Relaxed structures: Rh5Zn

The outermost plane of Rh on both faces of a (101) film of Rh5Zn was replaced by Co, Ir or Pt. The film has 24 atoms in its cell. They relaxed, at the in-plane lattice that an earlier step gave it.

A (101) film of Rh5Zn, about 10 Å thick ({331} on the underlying cubic axes), relaxed in PBEsol:
24
Lattice="11.4462 0 0 0 2.692 0 0 0 22.5948" pbc="T T F"
Rh 7.137 0 6.618
Rh 1.461 1.346 6.664
Zn 5.031 1.346 7.214
Rh 10.83 0 7.477
Rh 3.054 0 8.193
Rh 8.725 1.346 8.2
Rh 6.567 0 9.096
Rh 0.911 1.346 9.18
Rh 10.165 0 10.026
Zn 4.473 1.346 9.951
Rh 2.399 0 10.891
Rh 8.019 1.346 10.86
Rh 5.901 0 11.704
Rh 0.281 1.346 11.735
Rh 9.582 0 12.568
Zn 3.828 1.346 12.644
Rh 7.389 1.346 13.415
Rh 1.733 0 13.498
Rh 5.246 0 14.402
Rh 11.022 1.346 14.395
Rh 8.917 0 15.118
Zn 3.269 1.346 15.38
Rh 6.839 1.346 15.931
Rh 1.164 0 15.977

A (101) film of Rh5Zn, about 10 Å thick ({331} on the underlying cubic axes), relaxed in r2SCAN:
24
Lattice="11.4462 0 0 0 2.692 0 0 0 22.5948" pbc="T T F"
Rh 7.154 0 6.572
Rh 1.479 1.346 6.632
Zn 5.05 1.346 7.163
Rh 10.838 0 7.451
Rh 3.088 0 8.158
Rh 8.731 1.346 8.174
Rh 6.561 0 9.071
Rh 0.925 1.346 9.163
Zn 4.479 1.346 9.936
Rh 10.166 0 10.021
Rh 2.417 0 10.887
Rh 8.01 1.346 10.858
Rh 5.883 0 11.708
Rh 0.29 1.346 11.737
Rh 9.581 0 12.574
Zn 3.821 1.346 12.659
Rh 7.375 1.346 13.431
Rh 1.74 0 13.524
Rh 5.212 0 14.437
Rh 11.016 1.346 14.421
Rh 8.908 0 15.144
Zn 3.251 1.346 15.432
Rh 1.146 0 16.023
Rh 6.821 1.346 15.963

A (101) film of Rh5Zn, about 10 Å thick ({331} on the underlying cubic axes), with Co for the outermost Rh, spin-polarized, relaxed in PBEsol:
24
Lattice="11.4462 0 0 0 2.692 0 0 0 22.3609" pbc="T T F"
Co 7.191 0 6.649
Co 1.443 1.346 6.665
Zn 5.061 1.346 7.14
Rh 10.882 0 7.352
Rh 3.027 0 8.033
Rh 8.717 1.346 8.055
Rh 6.534 0 8.974
Rh 0.931 1.346 9.057
Zn 4.444 1.346 9.832
Rh 10.191 0 9.917
Rh 8.032 1.346 10.716
Rh 2.395 0 10.782
Rh 5.905 0 11.579
Rh 0.269 1.346 11.645
Rh 9.555 0 12.444
Zn 3.856 1.346 12.528
Rh 7.369 1.346 13.304
Rh 1.766 0 13.387
Rh 5.273 0 14.328
Rh 11.029 1.346 14.306
Rh 8.864 0 15.008
Zn 3.24 1.346 15.221
Co 1.11 0 15.712
Co 6.857 1.346 15.696

A (101) film of Rh5Zn, about 10 Å thick ({331} on the underlying cubic axes), with Co for the outermost Rh, spin-polarized, relaxed in r2SCAN (doubtful):
24
Lattice="11.4462 0 0 0 2.692 0 0 0 22.3609" pbc="T T F"
Co 7.294 0 6.561
Co 1.484 1.346 6.609
Zn 5.077 1.346 7.085
Rh 10.891 0 7.305
Rh 3.079 0 8.011
Rh 8.739 1.346 8.055
Rh 6.496 0 8.919
Rh 0.963 1.346 9.018
Zn 4.439 1.346 9.834
Rh 10.223 0 9.921
Rh 8.028 1.346 10.683
Rh 2.398 0 10.795
Rh 5.903 0 11.566
Rh 0.272 1.346 11.678
Rh 9.523 0 12.44
Zn 3.861 1.346 12.527
Rh 7.337 1.346 13.343
Rh 1.804 0 13.442
Rh 11.008 1.346 14.305
Rh 5.221 0 14.35
Rh 8.856 0 15.056
Zn 3.223 1.346 15.276
Co 1.006 0 15.8
Co 6.816 1.346 15.752

A (101) film of Rh5Zn, about 10 Å thick ({331} on the underlying cubic axes), with Ir for the outermost Rh, relaxed in PBEsol:
24
Lattice="11.4462 0 0 0 2.692 0 0 0 22.3609" pbc="T T F"
Ir 7.117 0 6.512
Ir 1.452 1.346 6.559
Zn 4.988 1.346 7.008
Rh 10.84 0 7.349
Rh 3.061 0 8.045
Rh 8.722 1.346 8.053
Rh 6.554 0 8.982
Rh 0.914 1.346 9.082
Zn 4.465 1.346 9.822
Rh 10.164 0 9.91
Rh 8.022 1.346 10.739
Rh 2.408 0 10.782
Rh 5.893 0 11.578
Rh 0.278 1.346 11.622
Rh 9.582 0 12.451
Zn 3.835 1.346 12.539
Rh 7.386 1.346 13.279
Rh 1.746 0 13.379
Rh 5.239 0 14.316
Rh 11.024 1.346 14.308
Rh 8.907 0 15.012
Zn 3.313 1.346 15.352
Ir 1.183 0 15.849
Ir 6.848 1.346 15.802

A (101) film of Rh5Zn, about 10 Å thick ({331} on the underlying cubic axes), with Pt for the outermost Rh, relaxed in PBEsol:
24
Lattice="11.4462 0 0 0 2.692 0 0 0 22.3609" pbc="T T F"
Pt 7.113 0 6.458
Pt 1.468 1.346 6.491
Zn 5.008 1.346 7.056
Rh 10.791 0 7.349
Rh 3.088 0 8.098
Rh 8.715 1.346 8.126
Rh 6.535 0 9.004
Rh 0.908 1.346 9.07
Zn 4.461 1.346 9.844
Rh 10.166 0 9.906
Rh 2.393 0 10.777
Rh 8.024 1.346 10.753
Rh 5.907 0 11.584
Rh 0.276 1.346 11.608
Rh 9.581 0 12.455
Zn 3.839 1.346 12.517
Rh 7.393 1.346 13.291
Rh 1.765 0 13.357
Rh 11.032 1.346 14.235
Rh 5.212 0 14.263
Rh 8.955 0 15.012
Zn 3.292 1.346 15.305
Pt 1.187 0 15.903
Pt 6.832 1.346 15.87

A (101) film of Rh5Zn, about 10 Å thick ({331} on the underlying cubic axes), with Pt for the outermost Rh, relaxed in r2SCAN:
24
Lattice="11.4462 0 0 0 2.692 0 0 0 22.3609" pbc="T T F"
Pt 7.123 0 6.411
Pt 1.485 1.346 6.458
Zn 5.019 1.346 6.991
Rh 10.796 0 7.326
Rh 3.125 0 8.062
Rh 8.72 1.346 8.103
Rh 6.521 0 8.975
Rh 0.924 1.346 9.057
Zn 4.461 1.346 9.83
Rh 10.164 0 9.902
Rh 2.409 0 10.781
Rh 8.015 1.346 10.753
Rh 5.891 0 11.58
Rh 0.286 1.346 11.608
Rh 9.583 0 12.459
Zn 3.839 1.346 12.531
Rh 7.376 1.346 13.304
Rh 1.779 0 13.386
Rh 5.175 0 14.299
Rh 11.026 1.346 14.258
Rh 8.95 0 15.035
Zn 3.281 1.346 15.37
Pt 6.815 1.346 15.903
Pt 1.177 0 15.95
